Fe3NiB4 (Cm)

The starting structure is that of FeB (Cmcm), with 1/4 of the Fe replaced by Ni in one ordered arrangement.

Method
Structure relaxed by PBE in the program VASP. Relaxed separately: the machine-learned potential MACE-MPA-0.

Computing times, on virtual CPUs of a shared server
Method | k-points | One run
PBE (VASP) | 9×9×9 | 3.5 min on 8 CPUs
MACE-MPA-0 | n/a | under 1 s on 1 CPU
One run is the wall time to compute the 8-atom cell from scratch, at fixed geometry with those k-points, plus any analysis of its bands, orbitals and charges, which differs between methods.

The density of states is a broadened average over interpolated bands, and can be 20% or more from the value at the Fermi level itself. The spins were started parallel, and another order may lie lower.

Properties
Property | PBE | MACE-MPA-0
Formation energy (eV/atom) | −0.344 | −0.324
Spin moment per atom (μB) | 0.21 | n/a
Volume per atom (Å³) | 7.96 | 7.84
Bulk modulus (GPa) | n/a | 233
Density of states at E_F (states/eV per atom) | 0.63 | n/a

It has no band gap in PBE, and the states at the Fermi level are mainly Fe d.

Stability
At 0 K, MACE-MPA-0 finds no imaginary vibration in a supercell of 64 atoms.

Structure
The crystal is monoclinic (Cm). Its primitive cell in fractional coordinates:
a, b, c = 4.151, 4.151, 3.965 Å; α, β, γ = 104.55°, 104.55°, 92.02°
B 0.9081 0.4135 0.1424
B 0.5779 0.5779 0.8481
B 0.4135 0.9081 0.1424
B 0.0977 0.0977 0.8652
Fe 0.0445 0.5668 0.7192
Fe 0.4408 0.4408 0.2705
Fe 0.5668 0.0445 0.7192
Ni 0.9506 0.9506 0.293